Relaxed structures: Sc2InAlO6

The Sc and In atoms of Sc2InAlO6 were arranged in different patterns on the sites that they share. All patterns used one cell of 20 atoms with 6 of these sites, and the atoms and the lattice relaxed.

Sc2InAlO6 (R3), R3 order with 54% unlike pairs, relaxed in PBE (VASP):
{"group": "R3", "cell": {"a": 5.268, "c": 14.171}, "sites": [["Al", "3a", 0, 0, 0.348], ["In", "3a", 0, 0, 0.135], ["O", "9b", 0.0497, 0.3672, 0.9239], ["O", "9b", 0.0503, 0.7118, 0.4151], ["Sc", "3a", 0, 0, 0.6436], ["Sc", "3a", 0, 0, 0.8565]]}

Sc2InAlO6 (R3), R3 order with 100% unlike pairs, relaxed in PBE (VASP):
{"group": "R3", "cell": {"a": 5.286, "c": 14.161}, "sites": [["Al", "3a", 0, 0, 0.3492], ["In", "3a", 0, 0, 0.8594], ["O", "9b", 0.0055, 0.2858, 0.255], ["O", "9b", 0.0285, 0.6941, 0.4134], ["Sc", "3a", 0, 0, 0.1394], ["Sc", "3a", 0, 0, 0.6465]]}

Sc2InAlO6 (R3), R3 order with 77% unlike pairs, relaxed in PBE (VASP):
{"group": "R3", "cell": {"a": 5.278, "c": 28.339}, "sites": [["Al", "3a", 0, 0, 0.1743], ["Al", "3a", 0, 0, 0.6744], ["In", "3a", 0, 0, 0.429], ["In", "3a", 0, 0, 0.5681], ["O", "9b", 0.0015, 0.3642, 0.0402], ["O", "9b", 0.0047, 0.3812, 0.5408], ["O", "9b", 0.0125, 0.7143, 0.6285], ["O", "9b", 0.0515, 0.6688, 0.7943], ["Sc", "3a", 0, 0, 0.0692], ["Sc", "3a", 0, 0, 0.3226], ["Sc", "3a", 0, 0, 0.8223], ["Sc", "3a", 0, 0, 0.9288]]}

Sc2InAlO6 (R3), R3 order with 46% unlike pairs, relaxed in PBE (VASP):
{"group": "R3", "cell": {"a": 5.294, "c": 28.155}, "sites": [["Al", "3a", 0, 0, 0.1741], ["Al", "3a", 0, 0, 0.6758], ["In", "3a", 0, 0, 0.3221], ["In", "3a", 0, 0, 0.9283], ["O", "9b", 0.0017, 0.3649, 0.5395], ["O", "9b", 0.0078, 0.7267, 0.6275], ["O", "9b", 0.012, 0.7174, 0.1274], ["O", "9b", 0.0326, 0.3347, 0.376], ["Sc", "3a", 0, 0, 0.0703], ["Sc", "3a", 0, 0, 0.4285], ["Sc", "3a", 0, 0, 0.5685], ["Sc", "3a", 0, 0, 0.8211]]}
